RhCoAl2 (C2/m)

RhCoAl2 was derived from RhCuAl2 (C2/m; itself made from PtCu by substitution) by replacing Cu by Co.

We optimised the atoms and lattice with plane-wave PBEsol, keeping the symmetry. For comparison we relaxed it with the machine-learned potential PET-OMat-S and r2SCAN.

Computing times, on virtual CPUs of a shared Intel Xeon (Granite Rapids) server
Method | k-points | One run
PBEsol | 15×15×9 | 2.7 min on 4 CPUs
r2SCAN | 15×15×9 | 1.9 min on 6 CPUs
PET-OMat-S | n/a | under 1 s on 1 CPU
One run is the wall time to compute the 4-atom cell from scratch, at fixed geometry with those k-points, plus any analysis of its bands, orbitals and charges, which differs between methods.

The density of states is a broadened average over interpolated bands, and can be 20% or more from the value at the Fermi level itself. Bulk RhCoAl2 was computed with parallel spins. At its relaxed geometry under PBEsol, the lower of two antiparallel starts ends about 15 meV per magnetic atom lower, so the moment, gap and stability given are not the ground state's.

data_RhCoAl2
_symmetry_space_group_name_H-M 'C2/m'
_symmetry_Int_Tables_number 12
_cell_length_a 7.984
_cell_length_b 2.791
_cell_length_c 4.738
_cell_angle_alpha 90
_cell_angle_beta 102.34
_cell_angle_gamma 90
loop_
_atom_site_label
_atom_site_fract_x
_atom_site_fract_y
_atom_site_fract_z
Al1 0.7462 0 0.2395
Co1 0 0 0
Rh1 0 0.5 0.5

Property | Method and value
Formation energy (eV/atom) | PBEsol gives −0.466, PET-OMat-S gives −0.486
Spin moment per atom (μB) | PBEsol gives 0.16, r2SCAN gives 0.33
Volume per atom (Å³) | PBEsol gives 12.89, PET-OMat-S gives 13.35
Bulk modulus (GPa) | PBEsol gives 169, PET-OMat-S gives 152
Density of states at E_F (states/eV per atom) | PBEsol gives 0.77, r2SCAN gives 0.53
Shear modulus (GPa) | PBEsol gives 71, PET-OMat-S gives 63
Debye temperature from elasticity (K) | PBEsol gives 455, PET-OMat-S gives 430

It has no band gap in PBEsol, and the states at the Fermi level are mainly Co d and Rh d.

At 0 K, PBEsol finds no imaginary vibration at the zone centre.